Tetragonal TaMnRu6 from first principles

This crystal was modelled from TaMnRh6 (P4/mmm) by replacing Rh by Ru.

Structure relaxed by r2SCAN in the program VASP. Relaxed separately: PBEsol (Quantum ESPRESSO) and the machine-learned potential MACE-MPA-0.

Computing times, on virtual CPUs of a shared Intel Xeon server
Method | k-points | One run
r2SCAN (VASP) | 6×6×9 | not given
PBEsol (Quantum ESPRESSO) | 6×6×9 | 4.3 min on 8 CPUs
MACE-MPA-0 | n/a | under 1 s on 1 CPU
PBEsol+DMFT (w2dynamics) | 12×8×8 | not given
One run is the wall time to compute the 8-atom cell from scratch, at fixed geometry with those k-points, plus any analysis of its bands, orbitals and charges, which differs between methods. DMFT's k-points and times are for primitive cells, which can have fewer atoms, and one run covers its bands and all the iterations of its loop.

r2SCAN tends to overstate a metal's moments. The formation energy's elemental references include antiferromagnetic fcc Mn. The density of states is a broadened average over interpolated bands, and can be 20% or more from the value at the Fermi level itself. The spins were started parallel, and another order may lie lower.

The crystal is tetragonal (P4/mmm). Its primitive cell in extended XYZ format, in Å:
8
Lattice="5.4319 0 0 0 5.4319 0 0 0 3.829" pbc="T T T"
Mn 2.716 2.716 0
Ru 0 2.716 0
Ru 2.716 0 0
Ru 1.416 1.416 1.914
Ru 4.016 4.016 1.914
Ru 4.016 1.416 1.914
Ru 1.416 4.016 1.914
Ta 0 0 0

At 0 K, MACE-MPA-0 finds no imaginary vibration in a supercell of 64 atoms.

Property | Method and value
Formation energy (eV/atom) | PBEsol gives −0.020, MACE-MPA-0 gives −0.020
Spin moment per atom (μB) | PBEsol gives 0.11
Volume per atom (Å³) | PBEsol gives 13.63, MACE-MPA-0 gives 14.43
Bulk modulus (GPa) | MACE-MPA-0 gives 261
Density of states at E_F (states/eV per atom) | PBEsol gives 1.06

Dynamical mean-field theory (PBEsol+DMFT in w2dynamics; U = 6 eV and J = 0.76 eV on Mn d; U = 4.7 eV and J = 0.62 eV on Ru d) describes the paramagnet at 600 K. Such results depend on U and J. The paramagnet is a metal whose quasiparticles are damped, so its mass enhancement is rough. It has a mass enhancement of 1.7 and unscreened d moments of up to 1.7 μB.